Magnetic moments of RbFeTa2O7 (Pmc21)

The starting structure is that of CsBiNb2O7 (Pmc21), with Bi replaced by Fe, Cs replaced by Rb, and Nb replaced by Ta.

Method
VASP relaxed the atoms and the lattice in PBE+U, with PBE PAW potentials (O, Fe_pv, Rb_sv, Ta_pv), a 520 eV cutoff, Gaussian smearing of 0.05 eV, U = 5.3 eV on Fe d and 2×5×4 k-points along the computed cell's own vectors. r2SCAN was run once at that geometry, with no U, from the same starting spins. The spins are collinear and spin–orbit coupling is left out, so no moment has an orbital part. An atom's moment is the part within a sphere round it, so the atoms' moments needn't add up to the cell's. In a test, such moments on V to Ni lay typically 0.2 to 0.4 μB from measured ordered moments. In a test, a search of spin orders like the one below ended with antiparallel spins for three in four known antiferromagnets, and with parallel ones for seven in eight ferromagnets.

Computing times, on virtual CPUs of a shared server
Method | k-points | Work | Runs | Total CPU time
PBE+U (VASP) | 2×5×4 | 1 cell of 22 atoms, relaxed | 5 | 2.2 h
r2SCAN (VASP) | 2×5×4 | 1 cell of 22 atoms, fixed geometry | 1 | 87 min
A total includes any relaxation, mostly from another method's geometry, and further runs for band edges, spin states, other properties or references, whose cells and meshes can differ.

The PBE+U formation energy is against the pure elements, each relaxed by the same method but with no U on Fe. It includes the fitted corrections of Wang et al. (2021) that the Materials Project uses: −0.687 eV for each O and −2.256 eV for each Fe. In a test on known compounds, such values lay typically 0.05 eV per atom from measured enthalpies, and over 0.18 in one case of ten. It doesn't show whether the crystal is stable against other compounds.

Structure
The crystal is orthorhombic (Pmc21). Its 22-atom cell in fractional coordinates:
a, b, c = 11.079, 5.147, 5.339 Å; α, β, γ = 90°, 90°, 90°
O 0.8046 0.4094 0.0999
O 0.8788 0.9333 0.9554
O 0.3534 0.8165 0.2296
O 0.1212 0.9333 0.9554
O 0.1212 0.0667 0.4554
O 0 0.6122 0.3392
O 0.6466 0.1835 0.7296
O 0.8046 0.5906 0.5999
O 0 0.3878 0.8392
O 0.1954 0.5906 0.5999
O 0.6466 0.8165 0.2296
O 0.3534 0.1835 0.7296
O 0.1954 0.4094 0.0999
O 0.8788 0.0667 0.4554
Fe 0 0.262 0.2018
Fe 0 0.738 0.7018
Rb 0.5 0.2623 0.2286
Rb 0.5 0.7377 0.7286
Ta 0.8048 0.2496 0.7588
Ta 0.1952 0.7504 0.2588
Ta 0.8048 0.7504 0.2588
Ta 0.1952 0.2496 0.7588

Spin moments in μB, in the same order of atoms:
PBE+U: 0.05 −0.02 0.00 −0.02 0.02 0.05 0.00 −0.05 −0.05 −0.05 0.00 0.00 0.05 0.02 4.25 −4.25 0.00 0.00 0.00 0.00 0.00 0.00
r2SCAN: 0.06 −0.03 0.00 −0.03 0.03 0.06 0.00 −0.06 −0.06 −0.06 0.00 0.00 0.06 0.03 4.06 −4.06 0.00 0.00 0.00 0.00 0.00 0.00

Results
Property | Method and value
Net spin moment of the 22-atom cell | PBE+U gives 0.00 μB, r2SCAN gives 0.00 μB
Formation energy | PBE+U gives −2.769 eV/atom
Volume | PBE+U gives 13.84 Å³ per atom

In PBE+U the state given has antiparallel spins that cancel, and a gap at the computed k-points. Its spins started with sizes of 5 μB on Fe. The crystal was first relaxed from a start with parallel spins, and one other pattern of signs was then tried at that geometry. That lay 68 meV per atom of Fe below the first state, so it was relaxed in its turn and is the one given. The first had parallel spins, with a net moment of 10.00 μB for this cell. An order that wasn't tried may lie lower. The relaxation kept the symmetry of the atoms and their starting spins. Any distortions of under 0.02 Å were then averaged out.